Relaxed structures: Mg6ZnO7

In Mg6ZnO7, one Mg atom in 18 (site 3 of 3) was replaced by Ga or Sb. All runs used one cell of 42 atoms, in which the atoms and the lattice relaxed.

Mg6ZnO7 (C2/m), relaxed in r2SCAN (VASP):
{"group": "C2/m", "cell": {"a": 9.865, "b": 2.976, "c": 8.922, "beta": 95.74}, "sites": [["Mg", "4i", 0.0721, 0.5, 0.2855], ["Mg", "4i", 0.1428, 0, 0.5702], ["Mg", "4i", 0.2125, 0.5, 0.8567], ["O", "2d", 0, 0.5, 0.5], ["O", "4i", 0.0714, 0, 0.7829], ["O", "4i", 0.1469, 0.5, 0.0735], ["O", "4i", 0.2145, 0, 0.3573], ["Zn", "2a", 0, 0, 0]]}

Ga substituting for Mg (site 3 of 3) in Mg6ZnO7 (C2/m), 1 in 18, relaxed in r2SCAN (VASP):
42
Lattice="-4.9577 -4.4839 0.0002 -4.9577 4.4839 0.0002 0.9017 0 -8.9341" pbc="T T T"
Zn -4.057 -1.485 -8.915
Zn -8.984 0 -8.926
Zn -4.057 1.485 -8.915
O -2.653 -2.988 -8.274
O -2.653 2.988 -8.274
O -2.675 0 -8.229
Mg -1.33 -1.501 -7.639
Mg -6.286 0 -7.647
Mg -1.33 1.501 -7.639
O -4.963 -1.495 -6.976
O 0 0 -7
O -4.963 1.495 -6.976
Mg -3.595 -2.989 -6.385
Mg -3.609 0 -6.356
Mg -3.595 2.989 -6.385
O -2.251 -1.497 -5.737
O -7.21 0 -5.738
O -2.251 1.497 -5.737
Mg -5.863 -1.495 -5.091
Mg -0.892 0 -5.118
Mg -5.863 1.495 -5.091
O -4.508 -2.992 -4.474
O -4.508 0 -4.46
O -4.508 2.992 -4.474
Mg -3.157 -1.504 -3.857
Mg -3.157 1.504 -3.857
Mg -8.115 0 -3.845
O -6.766 -1.497 -3.195
O -1.793 0 -3.227
O -6.766 1.497 -3.195
Mg -5.417 -2.995 -2.565
Mg -5.428 0 -2.554
Mg -5.417 2.995 -2.565
O -4.064 -1.509 -1.963
O -4.064 1.509 -1.963
O -9.016 0 -1.947
Mg -7.681 -1.485 -1.28
Ga -2.723 0 -1.279
Mg -7.681 1.485 -1.28
O -6.345 -2.986 -0.66
O -6.352 0 -0.662
O -6.345 2.986 -0.66

Ga substituting for Mg (site 3 of 3) in Mg6ZnO7 (C2/m), 1 in 18, relaxed in PBEsol (VASP):
42
Lattice="-4.972 -4.4966 0.0005 -4.972 4.4966 0.0005 0.9048 0 -8.9545" pbc="T T T"
Zn -4.07 -1.493 -8.931
Zn -9.011 0 -8.943
Zn -4.07 1.493 -8.931
O -2.663 -2.995 -8.295
O -2.674 0 -8.278
O -2.663 2.995 -8.295
Mg -1.33 -1.505 -7.661
Mg -6.301 0 -7.667
Mg -1.33 1.505 -7.661
O -4.975 -1.499 -6.995
O 0.001 0 -7.015
O -4.975 1.499 -6.995
Mg -3.604 -2.998 -6.403
Mg -3.617 0 -6.377
Mg -3.604 2.998 -6.403
O -2.257 -1.498 -5.754
O -7.23 0 -5.751
O -2.257 1.498 -5.754
Mg -5.879 -1.498 -5.101
Mg -0.894 0 -5.127
Mg -5.879 1.498 -5.101
O -4.521 -2.999 -4.48
O -4.52 0 -4.47
O -4.521 2.999 -4.48
Mg -3.165 -1.507 -3.866
Mg -8.137 0 -3.853
Mg -3.165 1.507 -3.866
O -6.784 -1.502 -3.199
O -1.805 0 -3.223
O -6.784 1.502 -3.199
Mg -5.434 -3.003 -2.565
Mg -5.444 0 -2.555
Mg -5.434 3.003 -2.565
O -4.065 -1.498 -1.957
O -4.065 1.498 -1.957
O -9.043 0 -1.95
Mg -7.706 -1.489 -1.28
Ga -2.734 0 -1.281
Mg -7.706 1.489 -1.28
O -6.376 -3.01 -0.667
O -6.368 0 -0.66
O -6.376 3.01 -0.667

Sb substituting for Mg (site 3 of 3) in Mg6ZnO7 (C2/m), 1 in 18, spin-polarized, relaxed in r2SCAN (VASP):
42
Lattice="-4.9693 -4.5066 -0.0016 -4.9693 4.5066 -0.0016 0.9006 0 -9.1319" pbc="T T T"
Zn -4.1 -1.446 -9.01
Zn -4.1 1.446 -9.01
O -2.676 -2.99 -8.465
O -2.676 2.99 -8.465
O -2.586 0 -8.115
Mg -6.333 0 -7.815
Mg -1.311 -1.539 -7.747
Mg -1.311 1.539 -7.747
O 0.041 0 -7.158
O -4.974 -1.484 -7.11
O -4.974 1.484 -7.11
Mg -3.591 -3.013 -6.526
Mg -3.591 3.013 -6.526
Mg -3.613 0 -6.429
O -2.242 -1.545 -5.851
O -7.217 0 -5.878
O -2.242 1.545 -5.851
Mg -0.876 0 -5.263
Mg -5.867 -1.498 -5.205
Mg -5.867 1.498 -5.205
O -4.509 -3.016 -4.62
O -4.521 0 -4.58
O -4.509 3.016 -4.62
Mg -3.144 -1.535 -4.006
Mg -8.153 0 -3.957
Mg -3.144 1.535 -4.006
O -1.771 0 -3.445
O -6.78 -1.491 -3.281
O -6.78 1.491 -3.281
Mg -5.455 -3.028 -2.653
Mg -5.496 0 -2.668
Mg -5.455 3.028 -2.653
O -4.067 -1.61 -2.197
O -4.067 1.61 -2.197
O -9.072 0 -1.998
Mg -7.71 -1.46 -1.319
Mg -7.71 1.46 -1.319
Sb -2.961 0 -1.239
O -6.424 0 -0.686
O -6.264 -2.857 -0.594
O -6.264 2.857 -0.594
Zn -0.015 0 -0.001

Sb substituting for Mg (site 3 of 3) in Mg6ZnO7 (C2/m), 1 in 18, spin-polarized, relaxed in PBEsol (VASP):
42
Lattice="-4.9858 -4.5236 -0.0089 -4.9858 4.5236 -0.0089 0.8903 0 -9.1248" pbc="T T T"
Zn -9.072 0 -9.133
Zn -4.128 -1.453 -9.037
Zn -4.128 1.453 -9.037
O -2.699 -3.004 -8.466
O -2.699 3.004 -8.466
O -2.58 0 -8.134
Mg -6.354 0 -7.824
Mg -1.319 -1.549 -7.746
Mg -1.319 1.549 -7.746
O 0.037 0 -7.156
O -4.996 -1.489 -7.121
O -4.996 1.489 -7.121
Mg -3.61 -3.022 -6.532
Mg -3.61 3.022 -6.532
Mg -3.633 0 -6.444
O -2.257 -1.548 -5.851
O -7.246 0 -5.885
O -2.257 1.548 -5.851
Mg -0.889 0 -5.26
Mg -5.895 -1.502 -5.206
Mg -5.895 1.502 -5.206
O -4.535 -3.028 -4.621
O -4.542 0 -4.58
O -4.535 3.028 -4.621
Mg -3.167 -1.54 -4
Mg -8.185 0 -3.965
Mg -3.167 1.54 -4
O -1.791 0 -3.423
O -6.812 -1.498 -3.285
O -6.812 1.498 -3.285
Mg -5.48 -3.039 -2.656
Mg -5.513 0 -2.657
Mg -5.48 3.039 -2.656
O -4.097 -1.62 -2.182
O -4.097 1.62 -2.182
O -9.113 0 -2.007
Mg -7.752 -1.467 -1.331
Mg -7.752 1.467 -1.331
Sb -2.931 0 -1.226
O -6.451 0 -0.702
O -6.301 -2.886 -0.611
O -6.301 2.886 -0.611
